Relaxed structures: MgNi2Sn

Films of MgNi2Sn with (110) faces were cut to different thicknesses. Each has the bulk's composition, and bare surfaces. The in-plane lattice was held at the bulk's, and all atoms relaxed.

The (110) surface of MgNi2Sn (Fm-3m), 4.4 Å film, relaxed in PBE (VASP):
8
Lattice="4.3693 0 0 0 6.1791 0 0 0 15.1846" pbc="T T F"
Mg 2.185 0 6.183
Sn 2.185 3.09 6.37
Ni 0 1.738 6.826
Ni 0 4.441 6.826
Ni 2.185 1.351 8.359
Ni 2.185 4.828 8.359
Sn 0 0 8.815
Mg 0 3.09 9.001

The (110) surface of MgNi2Sn (Fm-3m), 6.6 Å film, relaxed in PBE (VASP):
12
Lattice="4.3693 0 0 0 6.1791 0 0 0 17.3693" pbc="T T F"
Mg 2.185 0 6.347
Sn 2.185 3.09 6.363
Ni 0 1.639 6.667
Ni 0 4.54 6.667
Sn 0 0 8.685
Ni 2.185 1.576 8.685
Mg 0 3.09 8.685
Ni 2.185 4.603 8.685
Ni 0 1.639 10.702
Ni 0 4.54 10.702
Mg 2.185 0 11.022
Sn 2.185 3.09 11.007

The (110) surface of MgNi2Sn (Fm-3m), 8.7 Å film, relaxed in PBE (VASP):
16
Lattice="4.3693 0 0 0 6.1791 0 0 0 19.5539" pbc="T T F"
Sn 2.185 3.09 6.311
Mg 2.185 0 6.364
Ni 0 1.733 6.721
Ni 0 4.446 6.721
Sn 0 0 8.644
Ni 2.185 1.597 8.569
Ni 2.185 4.582 8.569
Mg 0 3.09 8.858
Mg 2.185 0 10.695
Sn 2.185 3.09 10.91
Ni 0 1.493 10.985
Ni 0 4.686 10.985
Ni 2.185 1.356 12.833
Ni 2.185 4.823 12.833
Sn 0 0 13.243
Mg 0 3.09 13.19
